Relaxed structures: Zr2Zn3Ga3

In Zr2Zn3Ga3, one Ga atom in 12 (next to 2 Ga, 6 Zn and 4 Zr) was replaced by Si, Ge or Tl. All runs used one cell of 32 atoms, in which the atoms and the lattice relaxed.

Zr2Zn3Ga3 (Pmmm), relaxed in HSE06:
{"group": "Pmmm", "cell": {"a": 4.013, "b": 4.052, "c": 8.189}, "sites": [["Ga", "1h", 0.5, 0.5, 0.5], ["Ga", "2s", 0.5, 0, 0.2421], ["Zn", "1a", 0, 0, 0], ["Zn", "1c", 0, 0, 0.5], ["Zn", "1f", 0.5, 0.5, 0], ["Zr", "2r", 0, 0.5, 0.2552]]}

Si substituting for Ga (next to 2 Ga, 6 Zn and 4 Zr) in Zr2Zn3Ga3 (Pmmm), 1 in 12, relaxed in r2SCAN:
{"group": "Fmm2", "cell": {"a": 8.041, "b": 15.957, "c": 16.308}, "sites": [["Ga", "4a", 0, 0, 0.2546], ["Ga", "4a", 0, 0, 0.495], ["Ga", "4a", 0, 0, 0.7544], ["Ga", "8b", 0.25, 0.25, 0.1243], ["Ga", "8c", 0, 0.2486, 0.4952], ["Ga", "8c", 0, 0.25, 0.7548], ["Ga", "8d", 0.2482, 0, 0.6264], ["Si", "4a", 0, 0, 0.9958], ["Zn", "8b", 0.25, 0.25, 0.3756], ["Zn", "8c", 0, 0.1249, 0.8738], ["Zn", "8c", 0, 0.1249, 0.3757], ["Zn", "8c", 0, 0.1253, 0.1264], ["Zn", "8c", 0, 0.1254, 0.6241], ["Zn", "8d", 0.25, 0, 0.3739], ["Zr", "16e", 0.2448, 0.1228, 0.0021], ["Zr", "16e", 0.25, 0.1253, 0.2478]]}

Si substituting for Ga (next to 2 Ga, 6 Zn and 4 Zr) in Zr2Zn3Ga3 (Pmmm), 1 in 12, relaxed in PBEsol:
{"group": "Fmm2", "cell": {"a": 7.987, "b": 15.842, "c": 16.191}, "sites": [["Ga", "4a", 0, 0, 0.0044], ["Ga", "4a", 0, 0, 0.5047], ["Ga", "4a", 0, 0, 0.7449], ["Ga", "8b", 0.25, 0.25, 0.3743], ["Ga", "8c", 0, 0.2486, 0.7451], ["Ga", "8c", 0, 0.25, 0.5048], ["Ga", "8d", 0.2485, 0, 0.8764], ["Si", "4a", 0, 0, 0.2457], ["Zn", "8b", 0.25, 0.25, 0.1256], ["Zn", "8c", 0, 0.1248, 0.1238], ["Zn", "8c", 0, 0.1249, 0.6257], ["Zn", "8c", 0, 0.1252, 0.3763], ["Zn", "8c", 0, 0.1254, 0.8742], ["Zn", "8d", 0.2497, 0, 0.124], ["Zr", "16e", 0.2448, 0.1228, 0.252], ["Zr", "16e", 0.25, 0.1253, 0.998]]}

Si substituting for Ga (next to 2 Ga, 6 Zn and 4 Zr) in Zr2Zn3Ga3 (Pmmm), 1 in 12, relaxed in HSE06:
{"group": "Fmm2", "cell": {"a": 8.073, "b": 16.006, "c": 16.399}, "sites": [["Ga", "4a", 0, 0, 0.0037], ["Ga", "4a", 0, 0, 0.504], ["Ga", "4a", 0, 0, 0.7457], ["Ga", "8b", 0.25, 0.25, 0.3742], ["Ga", "8c", 0, 0.2486, 0.7458], ["Ga", "8c", 0, 0.25, 0.0041], ["Ga", "8d", 0.2484, 0, 0.8765], ["Si", "4a", 0, 0, 0.2466], ["Zn", "8b", 0.25, 0.25, 0.1257], ["Zn", "8c", 0, 0.1249, 0.1237], ["Zn", "8c", 0, 0.1249, 0.6258], ["Zn", "8c", 0, 0.1253, 0.3764], ["Zn", "8c", 0, 0.1254, 0.8741], ["Zn", "8d", 0.25, 0, 0.6239], ["Zr", "16e", 0.2444, 0.1225, 0.2525], ["Zr", "16e", 0.25, 0.1253, 0.4975]]}

Ge substituting for Ga (next to 2 Ga, 6 Zn and 4 Zr) in Zr2Zn3Ga3 (Pmmm), 1 in 12, relaxed in r2SCAN:
{"group": "Fmm2", "cell": {"a": 8.057, "b": 15.984, "c": 16.322}, "sites": [["Ga", "4a", 0, 0, 0.0058], ["Ga", "4a", 0, 0, 0.5033], ["Ga", "4a", 0, 0, 0.7451], ["Ga", "8b", 0.25, 0.25, 0.3745], ["Ga", "8c", 0, 0.2491, 0.7451], ["Ga", "8c", 0, 0.2499, 0.5046], ["Ga", "8d", 0.2449, 0, 0.8769], ["Ge", "4a", 0, 0, 0.2455], ["Zn", "8b", 0.25, 0.25, 0.1256], ["Zn", "8c", 0, 0.1253, 0.6256], ["Zn", "8c", 0, 0.126, 0.8744], ["Zn", "8c", 0, 0.1263, 0.3768], ["Zn", "8c", 0, 0.1265, 0.1231], ["Zn", "8d", 0.2459, 0, 0.6233], ["Zr", "16e", 0.2464, 0.1234, 0.2522], ["Zr", "16e", 0.25, 0.1253, 0.9979]]}

Ge substituting for Ga (next to 2 Ga, 6 Zn and 4 Zr) in Zr2Zn3Ga3 (Pmmm), 1 in 12, relaxed in PBEsol:
{"group": "Fmm2", "cell": {"a": 8.003, "b": 15.869, "c": 16.205}, "sites": [["Ga", "4a", 0, 0, 0.0058], ["Ga", "4a", 0, 0, 0.5035], ["Ga", "4a", 0, 0, 0.7451], ["Ga", "8b", 0.25, 0.25, 0.3745], ["Ga", "8c", 0, 0.2491, 0.7451], ["Ga", "8c", 0, 0.2499, 0.5046], ["Ga", "8d", 0.2452, 0, 0.8768], ["Ge", "4a", 0, 0, 0.2455], ["Zn", "8b", 0.25, 0.25, 0.1256], ["Zn", "8c", 0, 0.1253, 0.6255], ["Zn", "8c", 0, 0.1259, 0.8744], ["Zn", "8c", 0, 0.1262, 0.3768], ["Zn", "8c", 0, 0.1264, 0.1232], ["Zn", "8d", 0.2462, 0, 0.6233], ["Zr", "16e", 0.2463, 0.1234, 0.2521], ["Zr", "16e", 0.25, 0.1253, 0.998]]}

Ge substituting for Ga (next to 2 Ga, 6 Zn and 4 Zr) in Zr2Zn3Ga3 (Pmmm), 1 in 12, relaxed in HSE06:
{"group": "Fmm2", "cell": {"a": 8.09, "b": 16.032, "c": 16.411}, "sites": [["Ga", "4a", 0, 0, 0.0049], ["Ga", "4a", 0, 0, 0.5029], ["Ga", "4a", 0, 0, 0.7458], ["Ga", "8b", 0.25, 0.25, 0.3744], ["Ga", "8c", 0, 0.2491, 0.7458], ["Ga", "8c", 0, 0.2499, 0.5039], ["Ga", "8d", 0.2455, 0, 0.8769], ["Ge", "4a", 0, 0, 0.2461], ["Zn", "8b", 0.25, 0.25, 0.1256], ["Zn", "8c", 0, 0.1253, 0.6257], ["Zn", "8c", 0, 0.1259, 0.8744], ["Zn", "8c", 0, 0.1261, 0.3768], ["Zn", "8c", 0, 0.1262, 0.1231], ["Zn", "8d", 0.2465, 0, 0.6233], ["Zr", "16e", 0.2461, 0.1233, 0.2526], ["Zr", "16e", 0.25, 0.1253, 0.4975]]}

Tl substituting for Ga (next to 2 Ga, 6 Zn and 4 Zr) in Zr2Zn3Ga3 (Pmmm), 1 in 12, relaxed in r2SCAN:
{"group": "Fmm2", "cell": {"a": 8.139, "b": 16.103, "c": 16.321}, "sites": [["Ga", "4a", 0, 0, 0.2511], ["Ga", "4a", 0, 0, 0.4961], ["Ga", "4a", 0, 0, 0.7583], ["Ga", "8b", 0.25, 0.25, 0.126], ["Ga", "8c", 0, 0.2483, 0.9956], ["Ga", "8c", 0, 0.2496, 0.2542], ["Ga", "8d", 0.2408, 0, 0.626], ["Tl", "4a", 0, 0, 0.9936], ["Zn", "8b", 0.25, 0.25, 0.3744], ["Zn", "8c", 0, 0.1257, 0.3742], ["Zn", "8c", 0, 0.1264, 0.6264], ["Zn", "8c", 0, 0.1278, 0.1259], ["Zn", "8c", 0, 0.13, 0.8734], ["Zn", "8d", 0.238, 0, 0.3735], ["Zr", "16e", 0.2434, 0.1278, 0.5026], ["Zr", "16e", 0.2499, 0.125, 0.7479]]}

Tl substituting for Ga (next to 2 Ga, 6 Zn and 4 Zr) in Zr2Zn3Ga3 (Pmmm), 1 in 12, relaxed in PBEsol:
{"group": "Fmm2", "cell": {"a": 8.081, "b": 15.993, "c": 16.2}, "sites": [["Ga", "4a", 0, 0, 0.0086], ["Ga", "4a", 0, 0, 0.5009], ["Ga", "4a", 0, 0, 0.7459], ["Ga", "8b", 0.25, 0.25, 0.3759], ["Ga", "8c", 0, 0.2482, 0.2455], ["Ga", "8c", 0, 0.2496, 0.5042], ["Ga", "8d", 0.2406, 0, 0.876], ["Tl", "4a", 0, 0, 0.2439], ["Zn", "8b", 0.25, 0.25, 0.1244], ["Zn", "8c", 0, 0.1258, 0.6241], ["Zn", "8c", 0, 0.1264, 0.8764], ["Zn", "8c", 0, 0.1277, 0.3758], ["Zn", "8c", 0, 0.1298, 0.1235], ["Zn", "8d", 0.2382, 0, 0.6236], ["Zr", "16e", 0.2434, 0.1277, 0.7525], ["Zr", "16e", 0.2499, 0.125, 0.9979]]}

Tl substituting for Ga (next to 2 Ga, 6 Zn and 4 Zr) in Zr2Zn3Ga3 (Pmmm), 1 in 12, relaxed in HSE06:
{"group": "Fmm2", "cell": {"a": 8.168, "b": 16.155, "c": 16.415}, "sites": [["Ga", "4a", 0, 0, 0.007], ["Ga", "4a", 0, 0, 0.5009], ["Ga", "4a", 0, 0, 0.7466], ["Ga", "8b", 0.25, 0.25, 0.3759], ["Ga", "8c", 0, 0.2485, 0.2462], ["Ga", "8c", 0, 0.2497, 0.5037], ["Ga", "8d", 0.2418, 0, 0.876], ["Tl", "4a", 0, 0, 0.2444], ["Zn", "8b", 0.25, 0.25, 0.1245], ["Zn", "8c", 0, 0.1258, 0.6243], ["Zn", "8c", 0, 0.1264, 0.8763], ["Zn", "8c", 0, 0.1274, 0.3758], ["Zn", "8c", 0, 0.1292, 0.1234], ["Zn", "8d", 0.2397, 0, 0.6236], ["Zr", "16e", 0.2438, 0.1276, 0.753], ["Zr", "16e", 0.25, 0.125, 0.9974]]}
